Relaxed structures: PdNiGe

In PdNiGe, every Ge atom was replaced by Si, Ga or Sn. Each began in the structure of PdNiGe, and the atoms and the lattice relaxed within its symmetry.

PdNiGe (P4/nmm), relaxed in BEEF-vdW (VASP):
{"group": "P4/nmm", "origin": 2, "cell": {"a": 3.658, "c": 6.338}, "sites": [["Ge", "2c", 0.25, 0.25, 0.2444], ["Ni", "2a", 0.25, 0.75, 0], ["Pd", "2c", 0.25, 0.25, 0.64]]}

PdNiSi (P4/nmm), relaxed in BEEF-vdW (VASP):
{"group": "P4/nmm", "origin": 2, "cell": {"a": 3.571, "c": 6.141}, "sites": [["Ni", "2a", 0.25, 0.75, 0], ["Pd", "2c", 0.25, 0.25, 0.6348], ["Si", "2c", 0.25, 0.25, 0.2414]]}

PdNiGa (P4/nmm), relaxed in LDA (VASP):
{"group": "P4/nmm", "origin": 2, "cell": {"a": 3.489, "c": 6.322}, "sites": [["Ga", "2c", 0.25, 0.25, 0.2535], ["Ni", "2a", 0.25, 0.75, 0], ["Pd", "2c", 0.25, 0.25, 0.6449]]}

PdNiGa (P4/nmm), relaxed in r2SCAN+rVV10 (our DFT code):
{"group": "P4/nmm", "origin": 2, "cell": {"a": 3.521, "c": 6.392}, "sites": [["Ga", "2c", 0.25, 0.25, 0.2534], ["Ni", "2a", 0.25, 0.75, 0], ["Pd", "2c", 0.25, 0.25, 0.6443]]}

PdNiSn (P4/nmm), unstable to distortion according to a learned potential, relaxed in r2SCAN (our DFT code):
{"group": "P4/nmm", "origin": 2, "cell": {"a": 3.821, "c": 6.531}, "sites": [["Ni", "2a", 0.25, 0.75, 0], ["Pd", "2c", 0.25, 0.25, 0.6636], ["Sn", "2c", 0.25, 0.25, 0.2566]]}

PdNiSn (P4/nmm), unstable to distortion according to a learned potential, relaxed in PBEsol (our DFT code):
{"group": "P4/nmm", "origin": 2, "cell": {"a": 3.798, "c": 6.493}, "sites": [["Ni", "2a", 0.25, 0.75, 0], ["Pd", "2c", 0.25, 0.25, 0.6654], ["Sn", "2c", 0.25, 0.25, 0.2587]]}

PdNiSn (P4/nmm), unstable to distortion according to a learned potential, relaxed in BEEF-vdW (VASP):
{"group": "P4/nmm", "origin": 2, "cell": {"a": 3.881, "c": 6.665}, "sites": [["Ni", "2a", 0.25, 0.75, 0], ["Pd", "2c", 0.25, 0.25, 0.6626], ["Sn", "2c", 0.25, 0.25, 0.2565]]}

PdNiSn (P4/nmm), unstable to distortion according to a learned potential, relaxed in r2SCAN+rVV10 (our DFT code):
{"group": "P4/nmm", "origin": 2, "cell": {"a": 3.803, "c": 6.51}, "sites": [["Ni", "2a", 0.25, 0.75, 0], ["Pd", "2c", 0.25, 0.25, 0.6632], ["Sn", "2c", 0.25, 0.25, 0.257]]}

PdNiSi (P4/nmm), held on the lattice of PdNiGe, relaxed in LDA (VASP):
{"group": "P4/nmm", "origin": 2, "cell": {"a": 3.555, "c": 6.152}, "sites": [["Ni", "2a", 0.25, 0.75, 0], ["Pd", "2c", 0.25, 0.25, 0.6341], ["Si", "2c", 0.25, 0.25, 0.2411]]}

PdNiSi (P4/nmm), held on the lattice of PdNiGe, relaxed in BEEF-vdW (VASP):
{"group": "P4/nmm", "origin": 2, "cell": {"a": 3.658, "c": 6.338}, "sites": [["Ni", "2a", 0.25, 0.75, 0], ["Pd", "2c", 0.25, 0.25, 0.6331], ["Si", "2c", 0.25, 0.25, 0.2393]]}
